Magnetic moments of Mg4GdZn2Al6 (Immm)

The starting structure is that of NdCu4Al8 (C2/m), with Nd replaced by Gd, the Al on one of its sites replaced by Zn, and Cu replaced by Mg.

VASP relaxed the atoms and the lattice in PBE+U, with PBE PAW potentials (Mg, Al, Zn, Gd), a 520 eV cutoff, Gaussian smearing of 0.1 eV, U = 6 eV on Gd f and 4×4×3 k-points along the computed cell's own vectors. The spins are collinear and spin–orbit coupling is left out, so no moment has an orbital part. An atom's moment is the part within a sphere round it, so the atoms' moments needn't add up to the cell's. In a test, a search of spin orders like the one below ended with antiparallel spins for three in four known antiferromagnets, and with parallel ones for seven in eight ferromagnets.

Computing times, on virtual CPUs of a shared Intel Xeon server
Method | k-points | Work | Runs | Total CPU time
PBE+U (VASP) | 4×4×3 | 1 cell of 26 atoms, relaxed | 12 | 19 h
A total includes any relaxation, mostly from another method's geometry, and further runs for band edges, spin states, other properties or references, whose cells and meshes can differ.

A machine-learned potential finds that the relaxed structure, once disturbed, distorts and gains about 46 meV per atom or more. The PBE+U formation energy is against the pure elements, each relaxed by the same method, and has no fitted corrections. In a test on known compounds, such values lay typically 0.05 eV per atom from measured enthalpies, and over 0.18 in one case of ten. It doesn't show whether the crystal is stable against other compounds.

The crystal is orthorhombic (Immm). Its 26-atom cell in fractional coordinates:
a, b, c = 7.242, 7.242, 10.778 Å; α, β, γ = 72.74°, 72.74°, 83.82°
Mg 0.75 0.25 0.25
Mg 0 0.5 0
Mg 0.25 0.75 0.25
Mg 0.5 0 0
Mg 0.25 0.75 0.75
Mg 0.5 0 0.5
Mg 0.75 0.25 0.75
Mg 0 0.5 0.5
Al 0.9073 0.5927 0.25
Al 0.8743 0.8743 0.3743
Al 0.1775 0.1775 0.1775
Al 0.3225 0.3225 0.3225
Al 0.5927 0.9073 0.25
Al 0.6257 0.6257 0.1257
Al 0.4073 0.0927 0.75
Al 0.3743 0.3743 0.8743
Al 0.6775 0.6775 0.6775
Al 0.8225 0.8225 0.8225
Al 0.0927 0.4073 0.75
Al 0.1257 0.1257 0.6257
Zn 0.3484 0.6516 0
Zn 0.6516 0.3484 0
Zn 0.8484 0.1516 0.5
Zn 0.1516 0.8484 0.5
Gd 0 0 0
Gd 0.5 0.5 0.5

Spin moments in μB, in the same order of atoms:
PBE+U: 0.00 0.00 0.00 0.00 0.00 0.00 0.00 0.00 0.00 0.00 0.00 0.00 0.00 0.00 0.00 0.00 0.00 0.00 0.00 0.00 0.00 0.00 0.00 0.00 6.95 −6.95

Property | Method and value
Net spin moment of the 26-atom cell | PBE+U gives 0.00 μB
Formation energy | PBE+U gives −0.043 eV/atom
Volume | PBE+U gives 19.82 Å³ per atom

In PBE+U the state given has antiparallel spins that cancel, and no gap or one of under 0.1 eV. Its spins started with sizes of 7 μB on Gd. The cell was doubled to hold this order. The crystal was first relaxed from a start with parallel spins, and two other patterns of signs were then tried at that geometry. The lower lay 7 meV per atom of Gd below the first state, so it was relaxed in its turn and is the one given. The first had parallel spins, with a net moment of 14.17 μB for this cell. So small a difference leaves the true order open. The relaxation kept the symmetry of the atoms and their starting spins. Any distortions of under 0.02 Å were then averaged out. The crystal started in the space group C2/m and ended in Immm. That change may belong to this one state at 0 K, and need not be seen in a sample.